Relaxed structures: In3Ga2AlAs6

The amount of Cd in In3Ga2AlAs6 was varied, by putting it in place of one In atom (site 1 of 2) in cells of 36 and 24 atoms. In each cell the atoms and the lattice relaxed.

In3Ga2AlAs6 (C2), relaxed in r2SCAN:
{"group": "C2", "cell": {"a": 13.213, "b": 5.869, "c": 8.342, "beta": 108.82}, "sites": [["Al", "2a", 0, 0.4998, 0], ["As", "4c", 0.0069, 0.2502, 0.2431], ["As", "4c", 0.1597, 0.75, 0.09], ["As", "4c", 0.1734, 0.7499, 0.577], ["Ga", "4c", 0.1668, 0.9996, 0.3338], ["In", "2b", 0, 0.4994, 0.5], ["In", "4c", 0.1667, 0.0006, 0.8335]]}

In3Ga2AlAs6 (C2), relaxed in r2SCAN+D4:
{"group": "C2", "cell": {"a": 13.165, "b": 5.847, "c": 8.312, "beta": 108.83}, "sites": [["Al", "2a", 0, 0.4998, 0], ["As", "4c", 0.007, 0.2501, 0.2431], ["As", "4c", 0.1596, 0.7501, 0.0901], ["As", "4c", 0.1734, 0.7499, 0.577], ["Ga", "4c", 0.1668, 0.9996, 0.3338], ["In", "2b", 0, 0.4995, 0.5], ["In", "4c", 0.1667, 0.0007, 0.8335]]}

In3Ga2AlAs6 (C2), relaxed in HSE06:
{"group": "C2", "cell": {"a": 13.218, "b": 5.881, "c": 8.345, "beta": 108.76}, "sites": [["Al", "2a", 0, 0.5, 0], ["As", "4c", 0.0065, 0.2504, 0.2431], ["As", "4c", 0.1599, 0.7497, 0.0897], ["As", "4c", 0.1731, 0.75, 0.5772], ["Ga", "4c", 0.1667, 0.9998, 0.3336], ["In", "2b", 0, 0.4994, 0.5], ["In", "4c", 0.1667, 0.0004, 0.8336]]}

Cd substituting for In (site 1 of 2) in In3Ga2AlAs6 (C2), 11.1% Cd, relaxed in r2SCAN:
36
Lattice="-3.944 -2.941 -7.8757 2.6773 5.8282 -7.8911 6.6235 -8.7711 -0.0559" pbc="T T T"
As 4.8 -4.429 -13.901
Ga 0.051 2.917 -13.15
As 1.921 -1.508 -12.45
In 4.028 -2.978 -11.883
As -0.522 1.438 -11.231
Ga 1.363 -5.893 -10.541
Ga 1.36 -0.024 -10.542
As 3.237 -4.414 -9.827
As 3.247 1.422 -9.824
In 5.367 -5.841 -9.255
In -1.3 -2.942 -9.209
In 5.332 -0.052 -9.206
As 0.796 -7.339 -8.6
As 7.44 -4.387 -8.643
As 0.787 -1.48 -8.617
Al 2.688 -8.792 -7.907
Al 2.678 -2.924 -7.915
Al 2.671 2.912 -7.924
As 4.56 -7.306 -7.22
As -2.074 -4.402 -7.174
As 4.541 -1.498 -7.179
In 0.021 -5.862 -6.582
Cd 6.653 -2.933 -6.629
In 0.03 -0.002 -6.589
As 2.118 -4.404 -5.995
As 2.107 1.47 -5.979
Ga 4.005 -5.855 -5.277
Ga 3.979 -0.017 -5.3
As 5.852 -4.375 -4.592
As -0.729 -1.475 -4.56
In 7.936 -5.836 -4.012
In 1.357 -2.943 -3.961
As 3.429 -7.328 -3.358
As 3.432 -1.469 -3.354
Ga 5.313 -8.799 -2.687
As 7.174 -7.308 -1.972

Cd substituting for In (site 1 of 2) in In3Ga2AlAs6 (C2), 11.1% Cd, relaxed in PBEsol:
36
Lattice="-3.9337 -2.9353 -7.8583 2.6633 5.8124 -7.8685 6.6008 -8.7506 -0.0543" pbc="T T T"
As 4.765 -4.429 -13.863
Ga 0.043 2.908 -13.115
As 1.91 -1.508 -12.417
In 4.01 -2.973 -11.851
As -0.528 1.433 -11.202
Ga 1.355 -5.883 -10.517
Ga 1.35 -0.025 -10.517
As 3.223 -4.408 -9.804
As 3.231 1.415 -9.8
In 5.346 -5.831 -9.23
In -1.3 -2.938 -9.186
In 5.308 -0.055 -9.179
As 0.787 -7.321 -8.581
As 7.403 -4.369 -8.61
As 0.778 -1.476 -8.597
Al 2.675 -8.774 -7.886
Al 2.667 -2.918 -7.895
Al 2.655 2.904 -7.904
As 4.543 -7.288 -7.2
As -2.069 -4.392 -7.154
As 4.534 -1.5 -7.154
In 0.019 -5.85 -6.566
Cd 6.627 -2.929 -6.61
In 0.027 -0.003 -6.573
As 2.108 -4.397 -5.978
As 2.095 1.464 -5.959
Ga 3.991 -5.842 -5.261
Ga 3.962 -0.018 -5.285
As 5.835 -4.36 -4.588
As -0.728 -1.473 -4.549
In 7.905 -5.824 -3.998
In 1.352 -2.937 -3.951
As 3.415 -7.31 -3.348
As 3.419 -1.465 -3.343
Ga 5.293 -8.781 -2.681
As 7.147 -7.295 -1.967

Cd substituting for In (site 1 of 2) in In3Ga2AlAs6 (C2), 11.1% Cd, relaxed in r2SCAN+D4:
36
Lattice="-3.9247 -2.9281 -7.8412 2.675 5.8048 -7.8627 6.604 -8.7362 -0.0607" pbc="T T T"
As 4.799 -4.411 -13.852
Ga 0.063 2.905 -13.098
As 1.925 -1.501 -12.402
In 4.024 -2.967 -11.84
As -0.509 1.435 -11.186
Ga 1.367 -5.868 -10.5
Ga 1.365 -0.023 -10.502
As 3.234 -4.396 -9.791
As 3.245 1.415 -9.788
In 5.359 -5.816 -9.221
In -1.289 -2.928 -9.172
In 5.324 -0.055 -9.174
As 0.803 -7.308 -8.567
As 7.428 -4.367 -8.615
As 0.794 -1.473 -8.584
Al 2.688 -8.756 -7.879
Al 2.676 -2.914 -7.886
Al 2.67 2.9 -7.896
As 4.552 -7.276 -7.195
As 4.532 -1.492 -7.151
As -2.062 -4.383 -7.142
In 0.027 -5.838 -6.556
Cd 6.638 -2.922 -6.608
In 0.036 -0.001 -6.563
As 2.118 -4.387 -5.973
As 2.107 1.466 -5.957
Ga 3.997 -5.832 -5.259
Ga 3.97 -0.017 -5.281
As 5.836 -4.356 -4.579
As -0.723 -1.469 -4.541
In 7.916 -5.811 -4.003
In 1.357 -2.933 -3.946
As 3.423 -7.299 -3.349
As 3.425 -1.462 -3.343
Ga 5.301 -8.764 -2.682
As 7.153 -7.278 -1.971

Cd substituting for In (site 1 of 2) in In3Ga2AlAs6 (C2), 11.1% Cd, relaxed in HSE06:
36
Lattice="-3.9359 -2.928 -7.8594 2.6908 5.869 -7.9091 6.6344 -8.8027 -0.0418" pbc="T T T"
As 4.833 -4.402 -13.901
Ga 0.069 2.961 -13.154
As 1.948 -1.477 -12.452
In 4.043 -2.96 -11.875
As -0.506 1.479 -11.231
Ga 1.379 -5.887 -10.521
Ga 1.376 0.005 -10.537
As 3.261 -4.401 -9.822
As 3.272 1.457 -9.838
In 5.383 -5.836 -9.235
In -1.29 -2.927 -9.192
In 5.345 -0.029 -9.209
As 0.813 -7.344 -8.582
As 7.471 -4.385 -8.643
As 0.803 -1.462 -8.611
Al 2.71 -8.797 -7.882
Al 2.693 -2.916 -7.904
Al 2.685 2.939 -7.931
As 4.586 -7.309 -7.209
As -2.056 -4.4 -7.163
As 4.561 -1.481 -7.189
In 0.032 -5.867 -6.563
Cd 6.667 -2.927 -6.624
In 0.037 0.018 -6.584
As 2.131 -4.404 -5.986
As 2.118 1.495 -5.984
Ga 4.018 -5.866 -5.255
Ga 3.986 -0.003 -5.304
As 5.874 -4.381 -4.593
As -0.717 -1.463 -4.559
In 7.949 -5.845 -3.999
In 1.36 -2.941 -3.954
As 3.441 -1.465 -3.355
As 3.435 -7.351 -3.344
Ga 5.327 -8.822 -2.663
As 7.198 -7.326 -1.965

Cd substituting for In (site 1 of 2) in In3Ga2AlAs6 (C2), 16.7% Cd, relaxed in r2SCAN:
24
Lattice="6.6308 -2.9334 -0.0412 3.948 2.9455 7.8531 -2.6728 -5.8318 7.8627" pbc="T T T"
As 1.885 -1.45 0.699
In 3.973 -2.918 1.284
Ga 1.322 0.016 2.631
As 0.757 -1.46 4.551
Ga 2.641 -2.931 5.223
As 4.516 -1.456 5.933
In 0.007 -5.818 6.526
In 6.606 -2.931 6.541
As 2.075 -4.365 7.143
As 8.699 -1.459 7.122
Al 3.948 -5.814 7.806
Al 3.96 0.019 7.86
As 5.819 -4.395 8.56
Cd 1.301 -2.887 9.147
As 3.395 -7.292 9.739
As 3.386 -1.446 9.753
Ga 5.26 -2.885 10.426
As 0.51 -4.356 11.174
As 7.161 -1.455 11.157
In 2.6 -5.814 11.753
In 2.626 0.011 11.768
As 4.703 -4.367 12.357
Ga 6.583 -5.837 13.043
As 8.465 -4.378 13.763

Cd substituting for In (site 1 of 2) in In3Ga2AlAs6 (C2), 16.7% Cd, relaxed in PBEsol:
24
Lattice="6.6077 -2.9271 -0.0368 3.9393 2.939 7.8337 -2.6567 -5.8154 7.8368" pbc="T T T"
As 1.882 -1.444 0.699
In 3.961 -2.911 1.282
Ga 1.321 0.017 2.626
As 0.757 -1.455 4.54
Ga 2.635 -2.924 5.208
As 4.505 -1.454 5.916
In 0.014 -5.803 6.504
In 6.586 -2.924 6.529
As 2.067 -4.345 7.131
As 8.67 -1.455 7.106
Al 3.94 -5.797 7.784
Al 3.951 0.019 7.841
As 5.815 -4.388 8.543
Cd 1.302 -2.879 9.12
As 3.391 -7.274 9.714
As 3.371 -1.45 9.727
Ga 5.249 -2.875 10.399
As 0.523 -4.336 11.131
As 7.145 -1.452 11.129
In 2.6 -5.797 11.72
In 2.628 0.014 11.736
As 4.696 -4.355 12.323
Ga 6.57 -5.823 13.005
As 8.447 -4.368 13.727

Cd substituting for In (site 1 of 2) in In3Ga2AlAs6 (C2), 16.7% Cd, relaxed in r2SCAN+D4:
24
Lattice="6.6096 -2.9194 -0.0435 3.9322 2.9308 7.818 -2.671 -5.8125 7.8357" pbc="T T T"
As 1.878 -1.442 0.696
In 3.959 -2.905 1.278
Ga 1.315 0.015 2.622
As 0.752 -1.458 4.531
Ga 2.631 -2.919 5.202
As 4.499 -1.45 5.906
In 0 -5.796 6.505
In 6.581 -2.921 6.514
As 2.064 -4.349 7.113
As 8.668 -1.455 7.087
Al 3.93 -5.793 7.778
Al 3.944 0.017 7.826
As 5.795 -4.38 8.524
Cd 1.291 -2.88 9.114
As 3.378 -7.267 9.701
As 3.371 -1.446 9.708
Ga 5.239 -2.877 10.385
As 0.498 -4.342 11.129
As 7.132 -1.452 11.108
In 2.583 -5.794 11.708
In 2.61 0.003 11.72
As 4.681 -4.353 12.306
Ga 6.552 -5.818 12.991
As 8.427 -4.364 13.705

Cd substituting for In (site 1 of 2) in In3Ga2AlAs6 (C2), 16.7% Cd, relaxed in HSE06:
24
Lattice="6.6337 -2.9296 -0.0528 3.9328 2.9343 7.8611 -2.7012 -5.8554 7.9073" pbc="T T T"
As 1.889 -1.444 0.694
In 3.97 -2.923 1.285
Ga 1.312 0.006 2.641
As 0.738 -1.47 4.563
Ga 2.629 -2.948 5.24
As 4.506 -1.457 5.938
In -0.018 -5.84 6.567
In 6.589 -2.945 6.552
As 8.684 -1.467 7.126
As 2.059 -4.381 7.161
Al 3.926 -5.84 7.837
Al 3.946 0.006 7.876
As 5.797 -4.405 8.571
Cd 1.278 -2.918 9.183
As 3.362 -7.31 9.776
As 3.365 -1.455 9.772
Ga 5.233 -2.912 10.457
As 0.475 -4.376 11.214
As 7.14 -1.467 11.167
In 2.563 -5.841 11.8
In 2.591 -0.018 11.803
As 4.668 -4.387 12.394
Ga 6.546 -5.873 13.088
As 8.434 -4.399 13.788
